Relaxed structures: GaSb

Biaxial strain was applied to GaSb in the (111) plane. Positive strain is tensile. The atoms and the rest of the lattice relaxed, so that the only stress is the imposed one.

GaSb (Pa-3), -1.6% biaxial strain in the (111) plane, relaxed in r2SCAN (VASP):
{"group": "R-3", "cell": {"a": 10.455, "c": 13.129}, "sites": [["Ga", "6c", 0, 0, 0.1583], ["Ga", "18f", 0.0421, 0.7703, 0.6134], ["Sb", "6c", 0, 0, 0.3585], ["Sb", "18f", 0.0181, 0.7583, 0.1193]]}

GaSb (Pa-3), -1.6% biaxial strain in the (111) plane, relaxed in PBEsol (VASP):
{"group": "R-3", "cell": {"a": 10.388, "c": 13.079}, "sites": [["Ga", "6c", 0, 0, 0.1608], ["Ga", "18f", 0.0434, 0.7703, 0.6126], ["Sb", "6c", 0, 0, 0.3626], ["Sb", "18f", 0.0132, 0.7559, 0.12]]}

GaSb (Pa-3), -0.8% biaxial strain in the (111) plane, relaxed in r2SCAN (VASP):
{"group": "R-3", "cell": {"a": 10.54, "c": 13.069}, "sites": [["Ga", "6c", 0, 0, 0.1582], ["Ga", "18f", 0.0433, 0.7712, 0.6136], ["Sb", "6c", 0, 0, 0.3595], ["Sb", "18f", 0.0188, 0.759, 0.1197]]}

GaSb (Pa-3), -0.8% biaxial strain in the (111) plane, relaxed in PBEsol (VASP):
{"group": "R-3", "cell": {"a": 10.473, "c": 13.002}, "sites": [["Ga", "6c", 0, 0, 0.1603], ["Ga", "18f", 0.045, 0.7718, 0.613], ["Sb", "6c", 0, 0, 0.3634], ["Sb", "18f", 0.0138, 0.7566, 0.1207]]}

GaSb (Pa-3), +0.8% biaxial strain in the (111) plane, relaxed in r2SCAN (VASP):
{"group": "R-3", "cell": {"a": 10.71, "c": 12.96}, "sites": [["Ga", "6c", 0, 0, 0.1584], ["Ga", "18f", 0.0455, 0.2724, 0.6142], ["Sb", "6c", 0, 0, 0.3614], ["Sb", "18f", 0.0201, 0.2597, 0.1206]]}

GaSb (Pa-3), +0.8% biaxial strain in the (111) plane, relaxed in PBEsol (VASP):
{"group": "R-3", "cell": {"a": 10.642, "c": 12.859}, "sites": [["Ga", "6c", 0, 0, 0.1592], ["Ga", "18f", 0.0477, 0.2732, 0.6139], ["Sb", "6c", 0, 0, 0.365], ["Sb", "18f", 0.015, 0.2572, 0.1221]]}

GaSb (Pa-3), +1.6% biaxial strain in the (111) plane, relaxed in r2SCAN (VASP):
{"group": "R-3", "cell": {"a": 10.795, "c": 12.906}, "sites": [["Ga", "6c", 0, 0, 0.1581], ["Ga", "18f", 0.0467, 0.2725, 0.6144], ["Sb", "6c", 0, 0, 0.3621], ["Sb", "18f", 0.0205, 0.2598, 0.121]]}

GaSb (Pa-3), +1.6% biaxial strain in the (111) plane, relaxed in PBEsol (VASP):
{"group": "R-3", "cell": {"a": 10.726, "c": 12.787}, "sites": [["Ga", "6c", 0, 0, 0.1586], ["Ga", "18f", 0.0491, 0.2733, 0.6143], ["Sb", "6c", 0, 0, 0.3658], ["Sb", "18f", 0.0155, 0.2572, 0.1228]]}

GaSb (Pa-3), +1.6% biaxial strain in the (111) plane, other dimensions held, relaxed in r2SCAN (VASP):
{"group": "R-3", "cell": {"a": 10.795, "c": 13.013}, "sites": [["Ga", "6c", 0, 0, 0.1592], ["Ga", "18f", 0.047, 0.2731, 0.6139], ["Sb", "6c", 0, 0, 0.3618], ["Sb", "18f", 0.0199, 0.2596, 0.1207]]}

GaSb (Pa-3), +1.6% biaxial strain in the (111) plane, other dimensions held, relaxed in PBEsol (VASP):
{"group": "R-3", "cell": {"a": 10.726, "c": 12.93}, "sites": [["Ga", "6c", 0, 0, 0.16], ["Ga", "18f", 0.049, 0.2738, 0.6136], ["Sb", "6c", 0, 0, 0.3653], ["Sb", "18f", 0.0149, 0.2572, 0.1222]]}
